Relaxed structures: SnSi3O8

Biaxial strain was applied to SnSi3O8 in the (001) plane. Positive strain is tensile. Indices refer to the conventional cell of the ordered crystal (C2). The atoms and the rest of the lattice relaxed, so that the only stress is the imposed one.

SnSi3O8 (C2), -1.5% biaxial strain in the (001) plane, relaxed in PBEsol (VASP):
{"group": "C2", "cell": {"a": 7.109, "b": 7.071, "c": 7.24, "beta": 90.3}, "sites": [["O", "4c", 0.0395, 0.8248, 0.7675], ["O", "4c", 0.0693, 0.1876, 0.6735], ["O", "4c", 0.1688, 0.4506, 0.429], ["O", "4c", 0.2121, 0.5318, 0.0639], ["Si", "2b", 0, 0.3157, 0.5], ["Si", "4c", 0.1854, 0.0001, 0.7356], ["Sn", "2a", 0, 0.6945, 0]]}

SnSi3O8 (C2), +1.5% biaxial strain in the (001) plane, relaxed in PBEsol (VASP):
{"group": "C2", "cell": {"a": 7.326, "b": 7.287, "c": 7.235, "beta": 90.49}, "sites": [["O", "4c", 0.0496, 0.8356, 0.7744], ["O", "4c", 0.0892, 0.1793, 0.6619], ["O", "4c", 0.1544, 0.4371, 0.413], ["O", "4c", 0.207, 0.5449, 0.0617], ["Si", "2b", 0, 0.3048, 0.5], ["Si", "4c", 0.1966, 0.9999, 0.7387], ["Sn", "2a", 0, 0.7016, 0]]}

SnSi3O8 (C2), +3% biaxial strain in the (001) plane, relaxed in PBEsol (VASP):
{"group": "C2", "cell": {"a": 7.434, "b": 7.394, "c": 7.242, "beta": 90.57}, "sites": [["O", "4c", 0.0548, 0.8425, 0.7784], ["O", "4c", 0.1041, 0.1737, 0.6511], ["O", "4c", 0.1431, 0.4279, 0.399], ["O", "4c", 0.2056, 0.5542, 0.06], ["Si", "2b", 0, 0.2974, 0.5], ["Si", "4c", 0.2041, 0.9996, 0.7408], ["Sn", "2a", 0, 0.7069, 0]]}

SnSi3O8 (C2), +3% biaxial strain in the (001) plane, other dimensions held, relaxed in PBEsol (VASP):
{"group": "C2", "cell": {"a": 7.434, "b": 7.394, "c": 7.238, "beta": 90.4}, "sites": [["O", "4c", 0.0545, 0.8424, 0.7785], ["O", "4c", 0.1033, 0.1737, 0.6515], ["O", "4c", 0.1435, 0.4282, 0.3995], ["O", "4c", 0.2059, 0.5541, 0.0601], ["Si", "2b", 0, 0.2975, 0.5], ["Si", "4c", 0.2036, 0.9998, 0.7409], ["Sn", "2a", 0, 0.7062, 0]]}
